Relaxed structures: Ag2Ga2SeTe3

In Ag2Ga2SeTe3, a fraction x of the Ga atoms was replaced by In. Every composition used one cell of 8 atoms with 2 of these sites, and the atoms and the lattice relaxed.

Ag2Ga2SeTe3 (C2), relaxed in PBEsol (VASP):
{"group": "C2", "cell": {"a": 13.285, "b": 6.214, "c": 6.153, "beta": 116.68}, "sites": [["Ag", "4c", 0.1187, 0.0013, 0.8592], ["Ga", "4c", 0.1216, 0.4785, 0.3826], ["Se", "2b", 0, 0.2604, 0.5], ["Te", "2a", 0, 0.7183, 0], ["Te", "4c", 0.2495, 0.7367, 0.7384]]}

Ag2Ga2SeTe3 (C2), relaxed in MS0 (VASP):
{"group": "C2", "cell": {"a": 13.295, "b": 6.259, "c": 6.199, "beta": 116.96}, "sites": [["Ag", "4c", 0.1213, 0.9992, 0.8687], ["Ga", "4c", 0.1218, 0.4779, 0.3828], ["Se", "2b", 0, 0.2616, 0.5], ["Te", "2a", 0, 0.7176, 0], ["Te", "4c", 0.2485, 0.7391, 0.7364]]}

Ag2Ga2SeTe3 (C2), relaxed in AM05 (SIESTA):
{"group": "C2", "cell": {"a": 13.396, "b": 6.314, "c": 6.225, "beta": 116.83}, "sites": [["Ag", "4c", 0.1175, 0.9998, 0.8521], ["Ga", "4c", 0.1225, 0.4799, 0.3807], ["Se", "2b", 0, 0.2664, 0.5], ["Te", "2a", 0, 0.7185, 0], ["Te", "4c", 0.2492, 0.2338, 0.2609]]}

Ag2InGaSeTe3 (P1), relaxed in PBEsol (VASP):
8
Lattice="6.8216 -3.1299 0.0645 6.83 3.1476 0.0627 -2.8301 -0.0053 5.5578" pbc="T T T"
Ag 11.617 0.002 0.891
Te 2.769 1.407 1.458
In 7.411 -0.118 2.209
Se 5.311 -1.567 2.872
Ga 3.418 -0.139 3.489
Te 1.344 -1.569 4.235
Ag -0.813 0.017 4.782
Te 3.988 1.452 5.52

Ag2InGaSeTe3 (P1), relaxed in MS0 (VASP):
8
Lattice="6.8488 -3.1524 0.0426 6.8516 3.1581 0.0441 -2.8572 0.0001 5.6012" pbc="T T T"
Ag 11.628 -0.02 0.81
Te 2.766 1.425 1.466
In 7.424 -0.121 2.2
Se 5.326 -1.575 2.886
Ga 3.446 -0.125 3.493
Te 1.349 -1.559 4.237
Ag -0.819 -0.022 4.868
Te 3.974 1.46 5.55

Ag2InGaSeTe3 (P1), relaxed in AM05 (SIESTA):
8
Lattice="6.8845 -3.1741 0.0583 6.8932 3.1925 0.0579 -2.8614 -0.0042 5.6155" pbc="T T T"
Ag 11.723 -0.005 0.916
Te 2.782 1.416 1.472
In 7.49 -0.112 2.215
Se 5.359 -1.558 2.894
Ga 3.432 -0.133 3.528
Te 1.36 -1.605 4.273
Ag -0.821 0.012 4.805
Te 4.019 1.469 5.572

Ag2In2SeTe3 (C2), relaxed in MS0 (VASP):
{"group": "C2", "cell": {"a": 14.065, "b": 6.39, "c": 6.357, "beta": 116.5}, "sites": [["Ag", "4c", 0.1215, 0.9962, 0.8665], ["In", "4c", 0.1219, 0.4791, 0.382], ["Se", "2b", 0, 0.24, 0.5], ["Te", "2a", 0, 0.7427, 0], ["Te", "4c", 0.2496, 0.7392, 0.7596]]}

Ag2In2SeTe3 (C2), relaxed in AM05 (SIESTA):
{"group": "C2", "cell": {"a": 14.134, "b": 6.431, "c": 6.389, "beta": 116.35}, "sites": [["Ag", "4c", 0.1186, 0.9989, 0.8543], ["In", "4c", 0.1226, 0.4794, 0.3799], ["Se", "2b", 0, 0.2431, 0.5], ["Te", "2a", 0, 0.7419, 0], ["Te", "4c", 0.2499, 0.235, 0.2399]]}
